Relaxed structures: PuRh3

In PuRh3, a fraction x of the Pu atoms was replaced by Ta. Every composition used one cell of 12 atoms with 3 of these sites, and the atoms and the lattice relaxed.

PuRh3 (R-3m), relaxed in PBEsol (VASP) (doubtful: a missing or small moment may come from starting with too little spin, or none):
{"group": "R-3m", "cell": {"a": 5.564, "c": 6.806}, "sites": [["Pu", "3a", 0, 0, 0], ["Rh", "9e", 0, 0.5, 0]]}

PuRh3 (R-3m), relaxed in PBEsol+D3(BJ) (our DFT code) (doubtful: a missing or small moment may come from starting with too little spin, or none):
{"group": "R-3m", "cell": {"a": 5.502, "c": 6.73}, "sites": [["Pu", "3a", 0, 0, 0], ["Rh", "9e", 0, 0.5, 0]]}

PuRh3 (R-3m), relaxed in r2SCAN (our DFT code) (doubtful: a missing or small moment may come from starting with too little spin, or none):
{"group": "R-3m", "cell": {"a": 5.615, "c": 6.871}, "sites": [["Pu", "3a", 0, 0, 0], ["Rh", "9e", 0, 0.5, 0]]}

Pu2TaRh9 (P-3m1), relaxed in PBEsol+D3(BJ) (our DFT code) (doubtful: a missing or small moment may come from starting with too little spin, or none):
{"group": "P-3m1", "cell": {"a": 5.458, "c": 6.713}, "sites": [["Pu", "2d", "1/3", "2/3", 0.6723], ["Rh", "3e", 0, 0.5, 0], ["Rh", "6i", 0.1664, 0.3328, 0.3314], ["Ta", "1a", 0, 0, 0]]}

PuTa2Rh9 (P-3m1), spin-polarized, relaxed in r2SCAN (our DFT code):
{"group": "P-3m1", "cell": {"a": 5.535, "c": 6.787}, "sites": [["Pu", "1a", 0, 0, 0], ["Rh", "3e", 0, 0.5, 0], ["Rh", "6i", 0.1699, 0.3397, 0.3409], ["Ta", "2d", "1/3", "2/3", 0.668]]}

TaRh3 (started in Pm-3m), relaxed in PBEsol+D3(BJ) (our DFT code):
{"group": "R-3m", "cell": {"a": 5.392, "c": 6.606}, "sites": [["Rh", "9e", 0, 0.5, 0], ["Ta", "3a", 0, 0, 0]]}
